Relaxed structures: SrCuMnTe3

Films of SrCuMnTe3 with (010) faces were cut to different thicknesses. Each has the bulk's composition, and bare surfaces. Indices refer to the conventional cell of the ordered crystal (P21/m). The in-plane lattice was held at the bulk's, and all atoms relaxed.

The (010) surface of SrCuMnTe3 (P21/m), 4.1 Å film, spin-polarized, relaxed in r2SCAN:
12
Lattice="9.3979 0.0048 0 -2.1385 8.5484 0 0 0 15.0643" pbc="T T F"
Te 7.974 0.444 5.861
Te -1.134 4.748 5.87
Cu 5.742 0.204 6.954
Mn 7.024 2.648 7.083
Sr 1.113 2.162 7.226
Te 2.861 6.299 7.341
Te 4.398 2.255 7.724
Sr 6.147 6.391 7.838
Mn 0.235 5.905 7.981
Cu 1.518 8.35 8.111
Te 8.394 3.805 9.194
Te -0.715 8.109 9.203

The (010) surface of SrCuMnTe3 (P21/m), 4.1 Å film, spin-polarized, relaxed in PBEsol:
12
Lattice="9.2952 0.0005 0 -2.1187 8.1403 0 0 0 15.0643" pbc="T T F"
Te -1.098 4.528 5.843
Te 7.936 0.401 5.922
Cu 5.719 0.159 6.997
Mn 7.022 2.535 7.116
Sr 1.174 2.225 7.2
Te 2.718 5.887 7.318
Te 4.458 2.254 7.746
Mn 0.155 5.606 7.948
Sr 6.003 5.916 7.864
Cu 1.457 7.982 8.067
Te -0.76 7.74 9.142
Te 8.275 3.613 9.222

The (010) surface of SrCuMnTe3 (P21/m), 6.2 Å film, spin-polarized, relaxed in r2SCAN:
18
Lattice="9.3979 0.0048 0 -2.1385 8.5484 0 0 0 17.1287" pbc="T T F"
Te 2.068 7.246 6.009
Te 7.131 4.535 6.382
Sr 2.054 1.332 6.482
Te 7.928 1.037 6.569
Mn 0.003 5.771 6.982
Cu 5.57 0.467 7.274
Te 4.391 2.375 8.564
Mn 7.642 2.882 8.564
Te 1.075 3.777 8.564
Sr 5.219 6.273 8.564
Cu 1.698 7.626 8.564
Te -1.168 7.708 8.564
Cu 5.57 0.467 9.855
Mn 0.003 5.771 10.147
Te 7.928 1.037 10.559
Sr 2.054 1.332 10.646
Te 7.131 4.535 10.746
Te 2.068 7.246 11.119

The (010) surface of SrCuMnTe3 (P21/m), 6.2 Å film, spin-polarized, relaxed in PBEsol:
18
Lattice="9.2952 0.0005 0 -2.1187 8.1403 0 0 0 17.1287" pbc="T T F"
Te 2.136 6.856 6.062
Sr 2.098 1.237 6.457
Te 7.117 4.341 6.459
Te 7.851 0.873 6.583
Mn 0.062 5.495 7.06
Cu 5.448 0.61 7.296
Te 4.317 2.544 8.564
Mn 7.386 2.608 8.564
Te 0.813 3.398 8.564
Sr 5.13 6.087 8.564
Cu 1.673 7.189 8.564
Te -1.157 7.324 8.564
Cu 5.448 0.61 9.832
Mn 0.062 5.495 10.068
Te 7.851 0.873 10.545
Sr 2.098 1.237 10.671
Te 7.117 4.341 10.669
Te 2.136 6.856 11.067

The (010) surface of SrCuMnTe3 (P21/m), 8.3 Å film, spin-polarized, relaxed in r2SCAN:
24
Lattice="9.3979 0.0048 0 -2.1385 8.5484 0 0 0 19.193" pbc="T T F"
Te 7.961 0.369 5.89
Te 2.255 6.792 6.26
Sr 1.956 0.661 6.401
Te 7.202 4.713 6.385
Cu 5.638 0.403 6.867
Mn 0.095 5.62 7.365
Mn 7.567 2.357 7.665
Te 0.837 3.197 8.014
Sr 5.288 6.609 8.275
Te 4.526 2.071 8.396
Cu 1.938 7.922 8.684
Te -0.678 7.528 9.086
Te 7.938 1.026 10.107
Cu 5.322 0.631 10.509
Te 2.733 6.482 10.797
Sr 1.971 1.944 10.918
Te 6.422 5.357 11.179
Mn -0.307 6.197 11.528
Mn 7.164 2.933 11.828
Cu 1.621 8.15 12.326
Te 0.057 3.841 12.808
Sr 5.303 7.892 12.792
Te 5.004 1.761 12.933
Te -0.702 8.184 13.303

The (010) surface of SrCuMnTe3 (P21/m), 8.3 Å film, spin-polarized, relaxed in PBEsol:
24
Lattice="9.2952 0.0005 0 -2.1187 8.1403 0 0 0 19.193" pbc="T T F"
Te 7.935 0.332 5.973
Te 2.28 6.37 6.304
Sr 2.023 0.611 6.406
Te 7.216 4.518 6.432
Cu 5.601 0.387 6.899
Mn 0.138 5.389 7.462
Mn 7.438 2.217 7.738
Te 0.745 2.984 8.073
Sr 5.134 6.173 8.286
Te 4.532 2.086 8.392
Cu 1.905 7.501 8.698
Te -0.697 7.226 9.116
Te 7.873 0.914 10.077
Cu 5.272 0.64 10.495
Te 2.645 6.055 10.801
Sr 2.042 1.968 10.907
Te 6.432 5.157 11.12
Mn -0.262 5.924 11.455
Mn 7.039 2.752 11.731
Cu 1.575 7.754 12.294
Te -0.039 3.623 12.761
Sr 5.153 7.53 12.787
Te 4.896 1.771 12.889
Te -0.758 7.808 13.22
